Computed properties of Sc4AgZn2Al (C2/m)

This crystal was modelled from Sc4AgZn2Al (R-3m) by rearranging the Al and Ag atoms into a pattern of space group C2/m.

We optimised the atoms and lattice with plane-wave r2SCAN in VASP, keeping the symmetry. For comparison we relaxed it with PBEsol (VASP) and the machine-learned potential PET-MAD-S 1.6.

Computing times, on virtual CPUs of a shared Intel Xeon server
Method | k-points | One run
r2SCAN (VASP) | 5×5×4 | 15 min on 16 CPUs
PBEsol (VASP) | 5×5×4 | 3.7 min on 16 CPUs
PET-MAD-S 1.6 | n/a | under 1 s on 1 CPU
One run is the wall time to compute the 24-atom cell from scratch, at fixed geometry with those k-points, plus any analysis of its bands, orbitals and charges, which differs between methods.

The density of states is a broadened average over interpolated bands, and can be 20% or more from the value at the Fermi level itself. The k-mesh alone can make changes of about 3% in the density of states, so its trend here is hardly resolved.

data_Sc4AgZn2Al
_symmetry_space_group_name_H-M 'C2/m'
_symmetry_Int_Tables_number 12
_cell_length_a 8.262
_cell_length_b 14.307
_cell_length_c 8.26
_cell_angle_alpha 90
_cell_angle_beta 109.47
_cell_angle_gamma 90
loop_
_atom_site_label
_atom_site_fract_x
_atom_site_fract_y
_atom_site_fract_z
Al1 0 0.335 0.5
Ag1 0 0 0.5
Sc1 0.1234 0.1672 0.3748
Sc2 0.3721 0 0.6254
Sc3 0.1231 0 0.8754
Sc4 0.3733 0.1662 0.1248
Zn1 0.2466 0.3326 0.2504
Zn2 0.2572 0 0.2552
Ag2 0 0.1703 0
Al2 0 0.5 0

At 0 K, PET-MAD-S 1.6 finds no imaginary vibration at the zone centre.

Property | Method and value
Formation energy (eV/atom) | r2SCAN gives −0.401, PBEsol gives −0.380, PET-MAD-S 1.6 gives −0.419
Volume per atom (Å³) | r2SCAN gives 19.18, PBEsol gives 18.64, PET-MAD-S 1.6 gives 19.19
Bulk modulus (GPa) | PET-MAD-S 1.6 gives 74
Density of states within 0.4 eV of E_F (states/eV per atom) | r2SCAN gives 0.70, PBEsol gives 0.81

It has no band gap in r2SCAN, and the states at the Fermi level are mainly Sc d.